Trigonal CoNiTe4 from first principles

The starting structure is that of NiTe2 (P-3m1), with 1/2 of the Ni replaced by Co in one ordered arrangement.

How was it computed?
We optimised the atoms and lattice with plane-wave PBE in GPAW, keeping the symmetry. For comparison we relaxed it with the machine-learned potential MACE-MPA-0.

Computing times, on virtual CPUs of a shared server
Method | k-points | One run
PBE (GPAW) | 11×11×4 | 4.8 min on 2 CPUs
MACE-MPA-0 | n/a | under 1 s on 1 CPU
One run is the wall time to compute the 6-atom cell from scratch, at fixed geometry with those k-points, plus any analysis of its bands, orbitals and charges, which differs between methods.

The density of states is a broadened average over interpolated bands, and can be 20% or more from the value at the Fermi level itself. The properties listed below are for a state with no moment on Co or Ni.

Where are the atoms?
The crystal is trigonal, P-3m1 (No. 164), with a = 3.849 Å, c = 10.782 Å. Its sites are Co 1b (0, 0, 1/2); Ni 1a (0, 0, 0); Te 2d (1/3, 2/3, 0.1210), 2d (2/3, 1/3, 0.3816).

What is known of its stability?
At 0 K, PBE finds no imaginary vibration at the zone centre.

What does the calculation predict?
Property | PBE | MACE-MPA-0
Formation energy (eV/atom) | −0.218 | −0.248
Volume per atom (Å³) | 23.06 | 23.42
Bulk modulus (GPa) | n/a | 48
Density of states at E_F (states/eV per atom) | 0.45 | n/a
Highest phonon at Γ (cm⁻¹) | 226 | 212

It has no band gap in PBE, and the states at the Fermi level are mainly Te p and Co d. In Quantum ESPRESSO, PBE gives a formation energy of −0.159 eV/atom. Local-orbital PBE in the program SIESTA disagrees on the formation energy, giving −0.069 eV/atom.